Relaxed structures: Au3InSb2

Superlattices of Au3InSb2 and Au3InBi2 were built with (110) interfaces. Each has n planes of Sb and then n of Bi, and n was varied. Indices refer to the conventional cell of the ordered crystal (I4/mmm). Each stands free: its atoms and lattice relaxed, so the two kinds of layer share one in-plane lattice. The two pure crystals are given unstrained, in the same structure.

Au3InSb2 (I4/mmm), relaxed in PBEsol (VASP):
{"group": "I4/mmm", "cell": {"a": 3.947, "c": 17.355}, "sites": [["Au", "2a", 0, 0, 0], ["Au", "4e", 0, 0, 0.3269], ["In", "2b", 0, 0, 0.5], ["Sb", "4e", 0, 0, 0.1574]]}

Au3InBiSb (Cmmm), 1 + 1 superlattice, relaxed in PBEsol (VASP):
{"group": "Cmmm", "cell": {"a": 5.71, "b": 17.126, "c": 5.714}, "sites": [["Au", "2a", 0, 0, 0], ["Au", "2c", 0, 0.5, 0.5], ["Au", "4i", 0, 0.3372, 0], ["Au", "4j", 0, 0.169, 0.5], ["Bi", "4i", 0, 0.1664, 0], ["In", "2b", 0, 0.5, 0], ["In", "2d", 0, 0, 0.5], ["Sb", "4j", 0, 0.3386, 0.5]]}

Au3InBiSb (Cmme), 2 + 2 superlattice, relaxed in PBEsol (VASP):
{"group": "Cmme", "cell": {"a": 5.705, "b": 17.144, "c": 11.413}, "sites": [["Au", "4g", 0, 0.25, 0.1246], ["Au", "4g", 0, 0.25, 0.6265], ["Au", "8m", 0, 0.0798, 0.8808], ["Au", "8m", 0, 0.0877, 0.3683], ["Bi", "8m", 0, 0.083, 0.6244], ["In", "4g", 0, 0.25, 0.3768], ["In", "4g", 0, 0.25, 0.8749], ["Sb", "8m", 0, 0.0896, 0.1248]]}

Au3InBi2 (I4/mmm), unstable to distortion according to a learned potential, relaxed in PBEsol (VASP):
{"group": "I4/mmm", "cell": {"a": 4.099, "c": 17.235}, "sites": [["Au", "2a", 0, 0, 0], ["Au", "4e", 0, 0, 0.3376], ["Bi", "4e", 0, 0, 0.1661], ["In", "2b", 0, 0, 0.5]]}
